Relaxed structures: GaB2Al3N6

The amount of Hg in GaB2Al3N6 was varied, by putting it in place of one B atom in cells of 36 and 24 atoms. In each cell the atoms and the lattice relaxed.

Hg substituting for B in GaB2Al3N6 (P31m), 16.7% Hg, spin-polarized, relaxed in PBEsol (VASP):
{"group": "R3", "cell": {"a": 9.007, "c": 14.571}, "sites": [["Al", "9b", 0.2118, 0.441, 0.7314], ["Al", "9b", 0.2158, 0.4437, 0.384], ["Al", "9b", 0.2172, 0.1019, 0.3903], ["B", "3a", 0, 0, 0.2202], ["B", "3a", 0, 0, 0.5494], ["B", "9b", 0.0194, 0.3461, 0.2193], ["Ga", "9b", 0.0012, 0.6674, 0.2222], ["Hg", "3a", 0, 0, 0.8941], ["N", "3a", 0, 0, 0.1105], ["N", "3a", 0, 0, 0.4425], ["N", "3a", 0, 0, 0.7478], ["N", "9b", 0.0005, 0.6688, 0.4224], ["N", "9b", 0.0026, 0.3403, 0.1126], ["N", "9b", 0.1688, 0.3992, 0.604], ["N", "9b", 0.2024, 0.0741, 0.2579], ["N", "9b", 0.2065, 0.0875, 0.5864]]}

Hg substituting for B in GaB2Al3N6 (P31m), 25% Hg, spin-polarized, relaxed in PBEsol (VASP):
24
Lattice="0 5.2562 0 -4.552 2.6281 0 0 0 9.7632" pbc="T T T"
Ga -3.035 1.752 0.084
N -1.517 4.38 1.628
N -3.035 1.752 2.039
N 0 1.752 2.039
Al -0.08 3.508 2.499
Al -2.991 3.572 2.499
Al -1.481 6.06 2.499
N -0.251 3.381 4.409
N -3.016 3.783 4.409
N -1.285 5.977 4.409
Ga -3.035 1.752 4.828
B 0 1.752 4.959
B -1.517 4.38 4.953
N -1.517 4.38 6.48
N 0 1.752 6.558
N -3.035 1.752 6.732
Al -2.985 3.528 7.214
Al -0.045 3.535 7.214
Al -1.522 6.077 7.214
N -2.599 3.464 9.09
N -0.183 3.901 9.09
N -1.769 5.775 9.09
Hg 0 1.752 9.648
B -1.517 4.38 9.72
